Mg3In3SiGe (P1)

Mg3In3SiGe was built from Mg3In3Si2 (Pm; itself made from Mg3Ge by substitution) by making a 2 + 2 superlattice of Si and Ge (010) planes (on the ordered crystal's own axes).

We optimised the atoms and lattice with plane-wave PBE in GPAW. For comparison we relaxed it with the machine-learned potential PET-MAD-S 1.6.

Computing times, on virtual CPUs of a shared server
Method | k-points | One run
PBE (GPAW) | 5×5×4 | 4.8 min on 8 CPUs
PET-MAD-S 1.6 | n/a | under 1 s on 1 CPU
One run is the wall time to compute the 16-atom cell from scratch, at fixed geometry with those k-points, plus any analysis of its bands, orbitals and charges, which differs between methods.

The density of states is a broadened average over interpolated bands, and can be 20% or more from the value at the Fermi level itself. The k-mesh alone can make changes of about 3% in the density of states, so its trend here is hardly resolved.

Property | PBE | PET-MAD-S 1.6
Formation energy (eV/atom) | 0.033 | 0.038
Volume per atom (Å³) | 23.39 | 22.74
Density of states within 0.4 eV of E_F (states/eV per atom) | 0.37 | n/a

It has no band gap in PBE.

At 0 K, PET-MAD-S 1.6 finds a vibration that is very soft or unstable. In PBE it is unstable against its elements.

The crystal is triclinic (P1). Its primitive cell in extended XYZ format, in Å:
16
Lattice="2.1026 -6.5436 0.0009 -6.7171 -0.005 0.0018 0.0025 0.0021 -8.5115" pbc="T T T"
Mg -3.369 -3.804 -6.396
Mg -3.336 -3.749 -2.115
Mg 1.199 -4.742 -0.047
Mg 1.185 -4.819 -4.203
Mg -1.23 -2.784 -0.006
Mg -1.167 -2.736 -4.244
Ge -0.607 -4.493 -6.381
Ge -3.916 -2.032 -4.259
Si -0.666 -4.507 -2.125
Si -3.903 -2.018 -8.509
In -5.846 -1.751 -6.432
In -5.869 -1.833 -2.08
In -2.082 -0.676 -6.416
In -2.094 -0.647 -2.091
In -2.601 -5.906 -0.043
In -2.598 -5.878 -4.211